Relaxed structures: ZrO2

In ZrO2, one Zr atom in 8 was replaced by Sc, La or Bi. All runs used one cell of 24 atoms, in which the atoms and the lattice relaxed.

La substituting for Zr in ZrO2 (P42/nmc), 1 in 8, spin-polarized, relaxed in PBE (VASP):
{"group": "I-4m2", "cell": {"a": 7.373, "c": 10.687}, "sites": [["La", "2c", 0, 0.5, 0.25], ["O", "8i", 0, 0.2181, 0.1372], ["O", "8i", 0, 0.2434, 0.6578], ["O", "8i", 0, 0.2477, 0.4074], ["O", "8i", 0, 0.2839, 0.9044], ["Zr", "2d", 0, 0.5, 0.75], ["Zr", "4e", 0, 0, 0.2555], ["Zr", "8g", 0.2463, 0.2463, 0]]}

Bi substituting for Zr in ZrO2 (P42/nmc), 1 in 8, spin-polarized, relaxed in PBE (VASP):
{"group": "I-4m2", "cell": {"a": 7.311, "c": 10.705}, "sites": [["Bi", "2c", 0, 0.5, 0.25], ["O", "8i", 0, 0.2361, 0.1468], ["O", "8i", 0, 0.2437, 0.4065], ["O", "8i", 0, 0.249, 0.6564], ["O", "8i", 0, 0.2614, 0.9057], ["Zr", "2d", 0, 0.5, 0.75], ["Zr", "4e", 0, 0, 0.2557], ["Zr", "8g", 0.2486, 0.2486, 0]]}
